Sc3Fe5C2 (P4/mbm)

The starting structure is that of Sc3Rh5B2 (P4/mbm), with Rh replaced by Fe, and B replaced by C.

Method
VASP relaxed the atoms and the lattice in PBE, with PBE PAW potentials (C, Sc_sv, Fe_pv), a 520 eV cutoff, Gaussian smearing of 0.1 eV and 3×3×9 k-points along the computed cell's own vectors. The spins are collinear and spin–orbit coupling is left out, so no moment has an orbital part. An atom's moment is the part within a sphere round it, so the atoms' moments needn't add up to the cell's. In a test, such moments on V to Ni lay typically 0.2 to 0.4 μB from measured ordered moments. In a test, a search of spin orders like the one below ended with antiparallel spins for three in four known antiferromagnets, and with parallel ones for seven in eight ferromagnets.

Computing times, on virtual CPUs of a shared Intel Xeon server
Method | k-points | Work | Runs | Total CPU time
PBE (VASP) | 3×3×9 | 1 cell of 20 atoms, relaxed | 7 | 3.3 h
A total includes any relaxation, mostly from another method's geometry, and further runs for band edges, spin states, other properties or references, whose cells and meshes can differ.

The PBE formation energy is against the pure elements, each relaxed by the same method, and has no fitted corrections. In a test on known compounds, such values lay typically 0.05 eV per atom from measured enthalpies, and over 0.18 in one case of ten. It doesn't show whether the crystal is stable against other compounds.

Results
Net spin moment of the 20-atom cell: PBE gives 4.35 μB
Formation energy: PBE gives −0.128 eV/atom
Volume: PBE gives 11.82 Å³ per atom

In PBE the state given has parallel spins, and no gap or one of under 0.1 eV. Its spins started with sizes of 3 μB on Fe. The crystal was first relaxed from a start with parallel spins, and two other patterns of signs were then tried at that geometry. The first state is the one given. The nearest other had antiparallel spins that cancel, and lay 5 meV per atom of Fe above it. So small a difference leaves the true order open. The relaxation kept the symmetry of the atoms and their starting spins. Any distortions of under 0.02 Å were then averaged out.

Structure
The crystal is tetragonal (P4/mbm). Its 20-atom cell in extended XYZ format, in Å:
20
Lattice="9.0523 0 0 0 9.0523 0 0 0 2.8848" pbc="T T T"
C 1.081 5.607 0
C 3.445 1.081 0
C 5.607 7.971 0
C 7.971 3.445 0
Sc 2.92 7.446 0
Sc 1.607 2.92 0
Sc 7.446 6.133 0
Sc 6.133 1.607 0
Sc 0 0 0
Sc 4.526 4.526 0
Fe 2.143 0.633 1.442
Fe 8.42 2.143 1.442
Fe 0.633 6.909 1.442
Fe 6.909 8.42 1.442
Fe 6.669 3.894 1.442
Fe 2.383 5.159 1.442
Fe 5.159 6.669 1.442
Fe 3.894 2.383 1.442
Fe 0 4.526 1.442
Fe 4.526 0 1.442

Spin moments in μB, in the same order of atoms:
PBE: −0.03 −0.03 −0.03 −0.03 −0.11 −0.11 −0.11 −0.11 −0.10 −0.10 0.58 0.58 0.58 0.58 0.58 0.58 0.58 0.58 0.39 0.39